Relaxed structures: In3Ga2As4Sb

Films of In3Ga2As4Sb with (010) faces were cut to different thicknesses. Each has the bulk's composition, and bare surfaces. Indices refer to the conventional cell of the ordered crystal (Cm). The in-plane lattice was held at the bulk's, and all atoms relaxed.

In3Ga2As4Sb (Cm), relaxed in HSE06:
{"group": "Cm", "cell": {"a": 14.099, "b": 4.265, "c": 10.419, "beta": 119.2}, "sites": [["As", "2a", 0.2101, 0, 0.8105], ["As", "2a", 0.295, 0.5, 0.18], ["As", "2a", 0.3947, 0, 0.598], ["As", "2a", 0.4895, 0.5, 0.9921], ["Ga", "2a", 0.2121, 0, 0.5744], ["Ga", "2a", 0.3001, 0.5, 0.946], ["In", "2a", 0.0022, 0, 0.7468], ["In", "2a", 0.0957, 0.5, 0.141], ["In", "2a", 0.39, 0, 0.3413], ["Sb", "2a", 0.1107, 0.5, 0.4199]]}

The (010) surface of In3Ga2As4Sb (Cm), 4.2 Å film, relaxed in HSE06:
20
Lattice="12.8041 -0.0005 0 -2.8778 10.0135 0 0 0 15.1248" pbc="T T F"
Sb 10.742 2.999 5.897
As 5.192 4.988 6.303
As -0.33 7.073 6.263
As 6.552 8.744 6.256
As 3.711 0.867 6.471
In 11.157 0.51 7.121
In -0.152 4.615 7.167
Ga 6.859 6.519 7.218
In 5.48 2.603 7.35
Ga 1.14 8.644 7.412
Ga 8.981 3.637 7.713
In 10.443 7.609 7.775
Ga 1.896 1.513 7.907
In 3.316 5.516 8.004
In 4.811 9.621 7.957
As 8.674 5.874 8.654
As -2.649 9.995 8.822
As 7.511 2.066 8.862
As 1.589 3.738 8.869
Sb 2.901 8.006 9.228

The (010) surface of In3Ga2As4Sb (Cm), 4.2 Å film, relaxed in PBEsol:
20
Lattice="12.7527 0.0005 0 -2.8655 9.9763 0 0 0 15.1248" pbc="T T F"
Sb 10.703 2.987 5.91
As 6.541 8.706 6.248
As 5.183 4.972 6.279
As -0.331 7.047 6.259
As 3.692 0.861 6.454
In 11.11 0.509 7.152
In -0.155 4.603 7.193
Ga 6.831 6.493 7.228
In 5.45 2.597 7.351
Ga 1.129 8.615 7.414
Ga 8.938 3.627 7.711
In 10.393 7.585 7.773
Ga 1.887 1.505 7.897
In 4.789 9.591 7.932
In 3.301 5.497 7.973
As 8.636 5.849 8.671
As -2.627 9.96 8.845
As 7.478 2.059 8.866
As 1.597 3.718 8.877
Sb 2.894 7.975 9.215

The (010) surface of In3Ga2As4Sb (Cm), 4.2 Å film, relaxed in r2SCAN:
20
Lattice="12.7997 -0.003 0 -2.8788 10.0055 0 0 0 15.1248" pbc="T T F"
Sb 10.731 2.997 5.893
As 5.193 4.984 6.306
As -0.32 7.071 6.264
As 6.55 8.727 6.261
As 3.708 0.863 6.488
In 11.15 0.508 7.125
In -0.155 4.611 7.169
Ga 6.853 6.51 7.216
In 5.477 2.603 7.362
Ga 1.137 8.638 7.415
Ga 8.976 3.633 7.709
In 10.437 7.604 7.763
Ga 1.893 1.508 7.909
In 3.311 5.512 8
In 4.806 9.612 7.956
As 8.669 5.865 8.637
As -2.646 9.989 8.819
As 7.52 2.066 8.861
As 1.589 3.726 8.864
Sb 2.891 8.001 9.232

The (010) surface of In3Ga2As4Sb (Cm), 6.4 Å film, relaxed in HSE06:
30
Lattice="12.8041 -0.0005 0 -2.8778 10.0135 0 0 0 17.2497" pbc="T T F"
Sb 10.46 3.093 6.161
As 5.106 5.051 6.247
As -0.718 7.141 6.233
As 6.434 8.769 6.247
As 3.401 1.026 6.383
In 11.194 0.469 6.824
In -0.125 4.668 6.846
In 5.504 2.54 6.881
Ga 1.006 8.708 6.899
Ga 6.931 6.497 6.964
Ga 2.337 1.411 8.625
As 7.413 1.946 8.625
Ga 9.389 3.48 8.625
As 1.666 3.836 8.625
In 3.868 5.348 8.625
As 8.654 5.894 8.625
In -1.934 7.448 8.625
Sb 2.88 8.005 8.625
In 5.331 9.397 8.625
As -2.619 10.01 8.625
Ga 6.931 6.497 10.286
In 11.194 0.469 10.425
In 5.504 2.54 10.369
In -0.125 4.668 10.404
Ga 1.006 8.708 10.351
As 3.401 1.026 10.867
As 5.106 5.051 11.003
As -0.718 7.141 11.016
As 6.434 8.769 11.002
Sb 10.46 3.093 11.088

The (010) surface of In3Ga2As4Sb (Cm), 6.4 Å film, relaxed in PBEsol:
30
Lattice="12.7527 0.0005 0 -2.8655 9.9763 0 0 0 17.2497" pbc="T T F"
Sb 10.4 3.089 6.169
As 5.088 5.041 6.243
As -0.718 7.118 6.23
As 6.398 8.73 6.242
As 3.371 1.024 6.382
In 11.135 0.471 6.848
In 5.471 2.533 6.903
In -0.133 4.653 6.872
Ga 0.995 8.68 6.92
Ga 6.906 6.475 6.983
Ga 2.345 1.397 8.625
As 7.395 1.936 8.625
Ga 9.366 3.463 8.625
As 1.675 3.814 8.625
In 3.881 5.321 8.625
As 8.633 5.869 8.625
In -1.904 7.414 8.625
Sb 2.881 7.975 8.625
In 5.339 9.357 8.625
As -2.598 9.971 8.625
In 5.471 2.533 10.347
Ga 6.906 6.475 10.267
Ga 0.995 8.68 10.33
In 11.135 0.471 10.402
In -0.133 4.653 10.378
As 3.371 1.024 10.867
As 5.088 5.041 11.007
As -0.718 7.118 11.02
As 6.398 8.73 11.008
Sb 10.4 3.089 11.081

The (010) surface of In3Ga2As4Sb (Cm), 6.4 Å film, relaxed in r2SCAN:
30
Lattice="12.7997 -0.003 0 -2.8788 10.0055 0 0 0 17.2497" pbc="T T F"
Sb 10.444 3.094 6.16
As 5.112 5.047 6.247
As -0.716 7.141 6.234
As 6.434 8.749 6.246
As 3.395 1.022 6.388
In 11.189 0.468 6.822
In -0.127 4.665 6.845
In 5.502 2.534 6.882
Ga 0.997 8.705 6.901
Ga 6.929 6.488 6.965
As 0.26 0.003 8.625
Ga 2.336 1.408 8.625
As 7.419 1.942 8.625
Ga 9.385 3.478 8.625
As 1.668 3.826 8.625
In 3.871 5.341 8.625
As 8.645 5.886 8.625
In -1.936 7.444 8.625
Sb 2.871 8.001 8.625
In 5.336 9.383 8.625
Ga 6.929 6.488 10.285
Ga 0.997 8.705 10.349
In 11.189 0.468 10.428
In 5.502 2.534 10.368
In -0.127 4.665 10.404
As 3.395 1.022 10.862
As 5.112 5.047 11.003
As -0.716 7.141 11.016
As 6.434 8.749 11.003
Sb 10.444 3.094 11.09

The (010) surface of In3Ga2As4Sb (Cm), 8.5 Å film, relaxed in HSE06:
40
Lattice="12.8041 -0.0005 0 -2.8778 10.0135 0 0 0 19.3745" pbc="T T F"
Sb 10.452 3.089 6.1
As 5.124 5.061 6.195
As -0.7 7.119 6.213
As 6.46 8.789 6.236
As 3.386 1.012 6.368
In 11.155 0.51 6.971
In 5.419 2.573 6.987
In -0.194 4.658 6.966
Ga 0.964 8.714 6.985
Ga 6.866 6.534 7.07
Ga 9.231 3.551 8.439
In 3.735 5.399 8.429
Ga 2.264 1.41 8.539
In -2.018 7.449 8.497
In 5.218 9.467 8.478
As 7.322 1.99 8.672
As 1.621 3.819 8.659
As 8.562 5.943 8.724
Sb 2.809 8.04 8.707
As -2.655 10.01 8.718
As 3.599 0.936 10.651
Sb 10.65 3.033 10.668
As 5.186 5.003 10.656
As -0.519 6.997 10.703
As 6.585 8.825 10.715
Ga 7.228 6.416 10.836
In 11.576 0.392 10.945
In 5.823 2.442 10.878
In 0.254 4.461 10.896
Ga 1.39 8.558 10.935
Ga 1.903 1.527 12.304
Ga 8.805 3.707 12.39
In 3.314 5.517 12.403
In 10.382 7.58 12.388
In 4.769 9.665 12.409
As 8.349 6.018 13.006
As 1.497 3.782 13.139
As 0.161 0.054 13.179
As 7.141 2.112 13.162
Sb 2.611 8.096 13.274

The (010) surface of In3Ga2As4Sb (Cm), 8.5 Å film, relaxed in PBEsol:
40
Lattice="12.7527 0.0005 0 -2.8655 9.9763 0 0 0 19.3745" pbc="T T F"
Sb 10.397 3.081 6.116
As 5.111 5.048 6.191
As -0.705 7.097 6.218
As 6.432 8.75 6.238
As 3.36 1.013 6.369
In 11.096 0.512 7.009
In 5.387 2.568 7.015
In -0.206 4.646 7.001
Ga 0.948 8.689 7.004
Ga 6.838 6.51 7.092
Ga 9.198 3.541 8.449
In 3.732 5.38 8.424
Ga 2.264 1.398 8.542
In -2.003 7.417 8.506
In 5.212 9.427 8.485
As 7.302 1.979 8.679
As 1.627 3.797 8.663
As 8.532 5.92 8.736
Sb 2.799 8.013 8.709
As -2.634 9.972 8.734
As 3.588 0.931 10.639
As 5.175 4.985 10.64
Sb 10.608 3.025 10.665
As -0.507 6.967 10.695
As 6.57 8.785 10.711
Ga 7.208 6.387 10.833
In 5.806 2.429 10.868
In 0.269 4.438 10.889
Ga 1.389 8.529 10.926
In 11.541 0.392 10.951
Ga 1.894 1.522 12.282
Ga 8.758 3.701 12.37
In 3.287 5.5 12.365
In 10.331 7.556 12.36
In 4.738 9.634 12.373
As 8.303 6.001 13.006
As 1.488 3.762 13.137
As 0.167 0.059 13.184
As 7.104 2.109 13.157
Sb 2.588 8.068 13.258

The (010) surface of In3Ga2As4Sb (Cm), 8.5 Å film, relaxed in r2SCAN:
40
Lattice="12.7997 -0.003 0 -2.8788 10.0055 0 0 0 19.3745" pbc="T T F"
Sb 10.432 3.089 6.107
As 5.131 5.058 6.193
As -0.701 7.121 6.215
As 6.462 8.769 6.239
As 3.376 1.01 6.378
In 11.151 0.508 6.973
In 5.417 2.569 6.987
In -0.197 4.656 6.964
Ga 0.954 8.712 6.982
Ga 6.866 6.522 7.068
In 3.737 5.394 8.426
Ga 2.263 1.406 8.546
Ga 9.225 3.549 8.451
In -2.019 7.443 8.501
In 5.222 9.455 8.482
As 0.227 0 8.721
As 7.324 1.986 8.671
As 1.624 3.808 8.652
As 8.553 5.934 8.721
Sb 2.802 8.037 8.695
As 3.593 0.933 10.654
Sb 10.641 3.033 10.679
As 5.187 5.001 10.654
As -0.515 6.99 10.703
As 6.584 8.81 10.722
Ga 7.224 6.407 10.829
In 11.576 0.389 10.949
In 5.82 2.439 10.874
In 0.262 4.454 10.892
Ga 1.386 8.553 10.924
Ga 1.905 1.521 12.306
Ga 8.793 3.708 12.392
In 3.312 5.513 12.402
In 10.377 7.57 12.388
In 4.763 9.657 12.411
As 8.336 6.011 12.996
As 1.501 3.768 13.135
As 0.171 0.056 13.182
As 7.138 2.117 13.16
Sb 2.593 8.093 13.268
